Relaxed structures: TiSn2Se6

In TiSn2Se6, one Sn atom in 8 was replaced by In, Sb or Bi. All runs used one cell of 36 atoms, in which the atoms and the lattice relaxed.

TiSn2Se6 (P-3m1), relaxed in PBE+D3(BJ) (GPAW):
{"group": "P-3m1", "cell": {"a": 3.739, "c": 17.922}, "sites": [["Se", "2d", "1/3", "2/3", 0.0813], ["Se", "2d", "1/3", "2/3", 0.4193], ["Se", "2d", "1/3", "2/3", 0.7378], ["Sn", "2c", 0, 0, 0.1718], ["Ti", "1b", 0, 0, 0.5]]}

In substituting for Sn in TiSn2Se6 (P-3m1), 1 in 8, spin-polarized, relaxed in PBE+D3(BJ) (GPAW):
{"group": "P3m1", "cell": {"a": 7.474, "c": 17.82}, "sites": [["In", "1a", 0, 0, 0.8277], ["Se", "1b", "1/3", "2/3", 0.0809], ["Se", "1b", "1/3", "2/3", 0.417], ["Se", "1b", "1/3", "2/3", 0.7366], ["Se", "1c", "2/3", "1/3", 0.2629], ["Se", "1c", "2/3", "1/3", 0.5785], ["Se", "1c", "2/3", "1/3", 0.9199], ["Se", "3d", 0.1662, 0.3323, 0.263], ["Se", "3d", 0.1667, 0.3335, 0.5817], ["Se", "3d", 0.1685, 0.3369, 0.9197], ["Se", "3d", 0.3336, 0.1668, 0.4195], ["Se", "3d", 0.334, 0.167, 0.0806], ["Se", "3d", 0.3381, 0.169, 0.7367], ["Sn", "1a", 0, 0, 0.1712], ["Sn", "3d", 0.0001, 0.5001, 0.8284], ["Sn", "3d", 0.0004, 0.5002, 0.1718], ["Ti", "1a", 0, 0, 0.4938], ["Ti", "3d", 0.0071, 0.5035, 0.5022]]}

Sb substituting for Sn in TiSn2Se6 (P-3m1), 1 in 8, spin-polarized, relaxed in PBE+D3(BJ) (GPAW):
{"group": "P3m1", "cell": {"a": 7.485, "c": 17.893}, "sites": [["Sb", "1a", 0, 0, 0.8283], ["Se", "1b", "1/3", "2/3", 0.081], ["Se", "1b", "1/3", "2/3", 0.4211], ["Se", "1b", "1/3", "2/3", 0.7379], ["Se", "1c", "2/3", "1/3", 0.2623], ["Se", "1c", "2/3", "1/3", 0.5818], ["Se", "1c", "2/3", "1/3", 0.9186], ["Se", "3d", 0.167, 0.334, 0.2625], ["Se", "3d", 0.1673, 0.3346, 0.5801], ["Se", "3d", 0.1691, 0.3383, 0.9203], ["Se", "3d", 0.3325, 0.1663, 0.4185], ["Se", "3d", 0.3327, 0.1664, 0.0813], ["Se", "3d", 0.3377, 0.1689, 0.7365], ["Sn", "1a", 0, 0, 0.1724], ["Sn", "3d", 0.5, 0, 0.8282], ["Sn", "3d", 0.5, 0.0001, 0.1719], ["Ti", "1a", 0, 0, 0.5082], ["Ti", "3d", 0.5043, 0.0085, 0.4969]]}
